Crystal record: Li3InAs2Mo2O14 (P-1)

This crystal was derived from Li3AlAs2Mo2O14 (P-1) by replacing Al by In.

The geometry is from PBE (VASP, 520 eV cutoff) under symmetry constraints. Single-point runs followed with the hybrid r2SCAN0 (VASP). Values from the machine-learned potential MACE-MPA-0 follow a separate relaxation.

Computing times, on virtual CPUs of a shared server
Method | k-points | One run
PBE (VASP) | 4×4×2 | 4.5 min on 2 CPUs
r2SCAN (VASP) | 4×4×2 | 2.4 min on 8 CPUs
r2SCAN0 (VASP) | 2×2×1 | 6.2 min on 4 CPUs
MACE-MPA-0 | n/a | 1.2 s on 1 CPU
One run is the wall time to compute the 22-atom cell from scratch, at fixed geometry with those k-points, plus any analysis of its bands, orbitals and charges, which differs between methods.

The crystal is triclinic, P-1 (No. 2), with a = 5.379 Å, b = 5.556 Å, c = 10.038 Å, α = 96.2°, β = 102.4°, γ = 107.2°. Its sites are Li 2i (0.164, 0.361, 0.7900), 1g (0, 1/2, 1/2); O 2i (0.465, 0.323, 0.1320), 2i (0.914, 0.217, 0.0478), 2i (0.675, 0.164, 0.4667), 2i (0.433, 0.143, 0.8032), 2i (0.171, 0.511, 0.3001), 2i (0.145, 0.984, 0.2685), 2i (0.271, 0.321, 0.5794); In 1d (1/2, 0, 0); As 2i (0.173, 0.242, 0.1872); Mo 2i (0.494, 0.162, 0.6364). In has 6 O at 2.11 to 2.21 Å; Mo has 5 O at 1.73 to 2.14 Å; As has 4 O at 1.71 to 1.78 Å.

Property | Method and value
Band gap (eV) | PBE gives 2.86, r2SCAN0 gives 5.42
Formation energy (eV/atom) | PBE gives −1.780
Volume per atom (Å³) | PBE gives 12.50, MACE-MPA-0 gives 12.61
Bulk modulus (GPa) | MACE-MPA-0 gives 67
Harmonic-mean electron mass (m_e) | PBE gives 3.181

In PBE the valence edge is mainly O p; the conduction edge is mainly Mo d and O p.

At 0 K, MACE-MPA-0 finds no imaginary vibration in a supercell of 44 atoms.